Trigonal TiGaCl6 from first principles

TiGaCl6 was derived from TiFeCl6 (R3; itself made from FeCl3 by substitution) by replacing Fe by Ga.

The geometry is from rVV10 (our DFT code, 420 eV cutoff) under symmetry constraints. Single-point runs followed with the hybrid PBE0 (our DFT code). Values from r2SCAN+rVV10 (our DFT code) follow a separate relaxation.

Computing times, on virtual CPUs of a shared Intel Xeon (Granite Rapids) server
Method | k-points | One run
rVV10 (our DFT code) | 5×5×5 | 65 s on 2 CPUs
r2SCAN+rVV10 (our DFT code) | 5×5×5 | 1.7 min on 2 CPUs
PBE0 (our DFT code) | 3×3×3 | 7.3 min on 1 CPU
One run is the wall time to compute the 8-atom cell from scratch, at fixed geometry with those k-points, plus any analysis of its bands, orbitals and charges, which differs between methods.

Bulk TiGaCl6 was computed with parallel spins. At its relaxed geometry under rVV10, the lower of two antiparallel starts ends within 15 meV per magnetic atom, so the true order is left open. The geometry comes from the rVV10 functional, which tends to make lattice constants too large, by up to about 3%.

data_TiGaCl6
_symmetry_space_group_name_H-M 'R3'
_symmetry_Int_Tables_number 146
_cell_length_a 6.209
_cell_length_b 6.209
_cell_length_c 17.174
_cell_angle_alpha 90
_cell_angle_beta 90
_cell_angle_gamma 120
loop_
_atom_site_label
_atom_site_fract_x
_atom_site_fract_y
_atom_site_fract_z
Cl1 0.0029 0.6464 0.0799
Cl2 0.0194 0.3289 0.2535
Ti1 0 0 0.3335
Ga1 0 0 0.6665

Property | rVV10 | PBE0 | r2SCAN+rVV10
Band gap (eV) | 0.29 | 2.88 | 0.49
Formation energy (eV/atom) | −1.530 | n/a | −1.674
Spin moment per atom (μB) | 0.12 | 0.12 | 0.12
Volume per atom (Å³) | 23.89 | n/a | 23.69

The rVV10 gap is so narrow that the bands may be crossed or inverted. Local-orbital LDA in the program CP2K disagrees on the volume per atom, giving 21.74 Å³. LDA in the program GPAW disagrees on the volume per atom, giving 21.91 Å³.

At 0 K, rVV10 finds no imaginary vibration at the zone centre.